Relaxed structures: BaCuBi

Films of BaCuBi with (11-20) faces were cut to different thicknesses. Each has the bulk's composition, and bare surfaces. The in-plane lattice was held at the bulk's, and all atoms relaxed.

BaCuBi (P-6m2), relaxed in PBEsol:
{"group": "P-6m2", "cell": {"a": 4.627, "c": 4.804}, "sites": [["Ba", "1e", "2/3", "1/3", 0], ["Bi", "1d", "1/3", "2/3", 0.5], ["Cu", "1b", 0, 0, 0.5]]}

BaCuBi (P-6m2), relaxed in r2SCAN+SOC:
{"group": "P-6m2", "cell": {"a": 4.683, "c": 4.879}, "sites": [["Ba", "1e", "2/3", "1/3", 0], ["Bi", "1d", "1/3", "2/3", 0.5], ["Cu", "1b", 0, 0, 0.5]]}

The (11-20) surface of BaCuBi (P-6m2), 4.6 Å film, relaxed in r2SCAN:
6
Lattice="4.8911 0 0 0 8.1075 0 0 0 15.3134" pbc="T T F"
Bi 2.446 6.857 6.314
Ba 0 4.081 6.581
Cu 2.446 1.223 7
Cu 2.446 5.277 8.313
Ba 0 0.028 8.732
Bi 2.446 2.803 8.999

The (11-20) surface of BaCuBi (P-6m2), 4.6 Å film, relaxed in PBEsol:
6
Lattice="4.8044 0 0 0 8.0148 0 0 0 15.3134" pbc="T T F"
Bi 2.402 6.786 6.288
Ba 0 4.009 6.615
Cu 2.402 1.227 7.012
Cu 2.402 5.234 8.302
Ba 0 0.002 8.698
Bi 2.402 2.779 9.025

The (11-20) surface of BaCuBi (P-6m2), 4.6 Å film, relaxed in r2SCAN+SOC:
6
Lattice="4.8786 0 0 0 8.1108 0 0 0 15.3134" pbc="T T F"
Bi 2.439 6.857 6.309
Ba 0 4.076 6.59
Cu 2.439 1.233 6.985
Cu 2.439 5.288 8.329
Ba 0 0.021 8.723
Bi 2.439 2.802 9.005

The (11-20) surface of BaCuBi (P-6m2), 6.9 Å film, relaxed in r2SCAN:
9
Lattice="4.8911 0 0 0 8.1075 0 0 0 17.6268" pbc="T T F"
Bi 2.446 6.681 6.34
Ba 0 4.221 6.464
Cu 2.446 1.053 7.008
Bi 2.446 2.94 8.813
Cu 2.446 5.656 8.813
Ba 0 8.03 8.813
Cu 2.446 1.053 10.619
Ba 0 4.221 11.162
Bi 2.446 6.681 11.287

The (11-20) surface of BaCuBi (P-6m2), 6.9 Å film, relaxed in PBEsol:
9
Lattice="4.8044 0 0 0 8.0148 0 0 0 17.6268" pbc="T T F"
Bi 2.402 6.599 6.348
Ba 0 4.135 6.494
Cu 2.402 1.063 6.99
Bi 2.402 2.919 8.813
Cu 2.402 5.609 8.813
Ba 0 7.952 8.813
Cu 2.402 1.063 10.637
Ba 0 4.135 11.133
Bi 2.402 6.599 11.279

The (11-20) surface of BaCuBi (P-6m2), 6.9 Å film, relaxed in r2SCAN+SOC:
9
Lattice="4.8786 0 0 0 8.1108 0 0 0 17.6268" pbc="T T F"
Bi 2.439 6.686 6.338
Ba 0 4.212 6.472
Cu 2.439 1.066 6.979
Bi 2.439 2.934 8.813
Cu 2.439 5.653 8.813
Ba 0 8.04 8.813
Cu 2.439 1.066 10.648
Ba 0 4.212 11.154
Bi 2.439 6.686 11.289

The (11-20) surface of BaCuBi (P-6m2), 9.3 Å film, relaxed in r2SCAN:
12
Lattice="4.8911 0 0 0 8.1075 0 0 0 19.9403" pbc="T T F"
Bi 2.446 6.671 6.375
Ba 0 4.171 6.48
Cu 2.446 1.064 6.914
Ba 0 0 8.762
Bi 2.446 2.832 8.8
Cu 2.446 5.53 8.774
Bi 2.446 6.886 11.141
Cu 2.446 1.477 11.166
Ba 0 4.054 11.179
Cu 2.446 5.118 13.026
Ba 0 0.118 13.46
Bi 2.446 2.617 13.565

The (11-20) surface of BaCuBi (P-6m2), 9.3 Å film, relaxed in PBEsol:
12
Lattice="4.8044 0 0 0 8.0148 0 0 0 19.9403" pbc="T T F"
Bi 2.402 6.591 6.386
Ba 0 4.102 6.537
Cu 2.402 1.064 6.933
Ba 0 0.004 8.763
Bi 2.402 2.804 8.83
Cu 2.402 5.472 8.775
Bi 2.402 6.812 11.111
Cu 2.402 1.465 11.165
Ba 0 4.011 11.177
Cu 2.402 5.072 13.007
Ba 0 0.094 13.404
Bi 2.402 2.584 13.554

The (11-20) surface of BaCuBi (P-6m2), 9.3 Å film, relaxed in r2SCAN+SOC:
12
Lattice="4.8786 0 0 0 8.1108 0 0 0 19.9403" pbc="T T F"
Bi 2.439 6.675 6.367
Ba 0 4.165 6.487
Cu 2.439 1.074 6.897
Ba 0 0.001 8.757
Bi 2.439 2.831 8.803
Cu 2.439 5.532 8.769
Bi 2.439 6.886 11.137
Cu 2.439 1.476 11.172
Ba 0 4.056 11.183
Cu 2.439 5.129 13.043
Ba 0 0.109 13.453
Bi 2.439 2.62 13.573

The (11-20) surface of BaCuBi (P-6m2), 11.6 Å film, relaxed in r2SCAN:
15
Lattice="4.8911 0 0 0 8.1075 0 0 0 22.2537" pbc="T T F"
Bi 2.446 6.658 6.325
Ba 0 4.16 6.462
Cu 2.446 1.04 6.929
Cu 2.446 5.54 8.732
Bi 2.446 2.825 8.814
Ba 0 8.08 8.759
Cu 2.446 1.37 11.127
Ba 0 4.147 11.127
Bi 2.446 6.791 11.127
Bi 2.446 2.825 13.439
Cu 2.446 5.54 13.522
Ba 0 8.08 13.495
Cu 2.446 1.04 15.325
Ba 0 4.16 15.792
Bi 2.446 6.658 15.929

The (11-20) surface of BaCuBi (P-6m2), 11.6 Å film, relaxed in PBEsol:
15
Lattice="4.8044 0 0 0 8.0148 0 0 0 22.2537" pbc="T T F"
Bi 2.402 6.574 6.355
Ba 0 4.076 6.521
Cu 2.402 1.043 6.945
Bi 2.402 2.798 8.846
Cu 2.402 5.484 8.754
Ba 0 7.992 8.78
Cu 2.402 1.364 11.127
Ba 0 4.108 11.127
Bi 2.402 6.719 11.127
Bi 2.402 2.798 13.407
Cu 2.402 5.484 13.499
Ba 0 7.992 13.474
Cu 2.402 1.043 15.308
Ba 0 4.076 15.733
Bi 2.402 6.574 15.899

The (11-20) surface of BaCuBi (P-6m2), 11.6 Å film, relaxed in r2SCAN+SOC:
15
Lattice="4.8786 0 0 0 8.1108 0 0 0 22.2537" pbc="T T F"
Bi 2.439 6.659 6.323
Ba 0 4.15 6.463
Cu 2.439 1.052 6.903
Cu 2.439 5.541 8.732
Bi 2.439 2.824 8.813
Ba 0 8.086 8.753
Cu 2.439 1.373 11.127
Ba 0 4.149 11.127
Bi 2.439 6.797 11.127
Bi 2.439 2.824 13.441
Cu 2.439 5.541 13.521
Ba 0 8.086 13.501
Cu 2.439 1.052 15.351
Ba 0 4.15 15.791
Bi 2.439 6.659 15.931
